Relaxed structures: CrMn2Si

One point defect at a time was put into CrMn2Si: Cr vacancy; Cr-on-Mn antisite. The perfect cell has 32 atoms. Its lattice was held, and the atoms relaxed.

CrMn2Si (P4/mmm), relaxed in r2SCAN:
{"group": "P4/mmm", "cell": {"a": 2.794, "c": 5.488}, "sites": [["Cr", "1c", 0.5, 0.5, 0], ["Mn", "2g", 0, 0, 0.2478], ["Si", "1d", 0.5, 0.5, 0.5]]}

A neutral Cr vacancy in CrMn2Si (P4/mmm), 32-atom cell, spin-polarized, relaxed in r2SCAN (doubtful):
{"group": "I4/mmm", "cell": {"a": 7.902, "c": 10.977}, "sites": [["Cr", "2b", 0, 0, 0.5], ["Cr", "4c", 0, 0.5, 0], ["Cr", "8h", 0.2463, 0.2463, 0.5], ["Mn", "16n", 0, 0.2422, 0.1217], ["Mn", "16n", 0, 0.2527, 0.3699], ["Si", "4d", 0, 0.5, 0.25], ["Si", "4e", 0, 0, 0.2558], ["Si", "8f", 0.25, 0.25, 0.25]]}

A neutral Cr vacancy in CrMn2Si (P4/mmm), 32-atom cell, spin-polarized, relaxed in PBEsol:
{"group": "I4/mmm", "cell": {"a": 7.874, "c": 10.973}, "sites": [["Cr", "2b", 0, 0, 0.5], ["Cr", "4c", 0, 0.5, 0], ["Cr", "8h", 0.244, 0.244, 0], ["Mn", "16n", 0, 0.2486, 0.1238], ["Mn", "16n", 0, 0.2502, 0.3758], ["Si", "4d", 0, 0.5, 0.25], ["Si", "4e", 0, 0, 0.2501], ["Si", "8f", 0.25, 0.25, 0.25]]}

A neutral Cr-on-Mn antisite in CrMn2Si (P4/mmm), 32-atom cell, relaxed in r2SCAN:
{"group": "I4mm", "cell": {"a": 7.902, "c": 10.977}, "sites": [["Cr", "2a", 0, 0, 0.121], ["Cr", "8d", 0, 0.2491, 0.0008], ["Cr", "8d", 0, 0.2503, 0.5], ["Mn", "2a", 0, 0, 0.3751], ["Mn", "2a", 0, 0, 0.6229], ["Mn", "2a", 0, 0, 0.8738], ["Mn", "4b", 0, 0.5, 0.1231], ["Mn", "4b", 0, 0.5, 0.3754], ["Mn", "8c", 0.2488, 0.2488, 0.6244], ["Mn", "8c", 0.2496, 0.2496, 0.8768], ["Si", "8d", 0, 0.2501, 0.7501], ["Si", "8d", 0, 0.252, 0.2505]]}

A neutral Cr-on-Mn antisite in CrMn2Si (P4/mmm), 32-atom cell, relaxed in PBEsol:
{"group": "I4mm", "cell": {"a": 7.874, "c": 10.973}, "sites": [["Cr", "2a", 0, 0, 0.1214], ["Cr", "8d", 0, 0.2492, 0.0009], ["Cr", "8d", 0, 0.2502, 0.5001], ["Mn", "2a", 0, 0, 0.3743], ["Mn", "2a", 0, 0, 0.6236], ["Mn", "2a", 0, 0, 0.8733], ["Mn", "4b", 0, 0.5, 0.1239], ["Mn", "4b", 0, 0.5, 0.3752], ["Mn", "8c", 0.2488, 0.2488, 0.6248], ["Mn", "8c", 0.2497, 0.2497, 0.876], ["Si", "8d", 0, 0.2501, 0.7501], ["Si", "8d", 0, 0.2518, 0.2505]]}
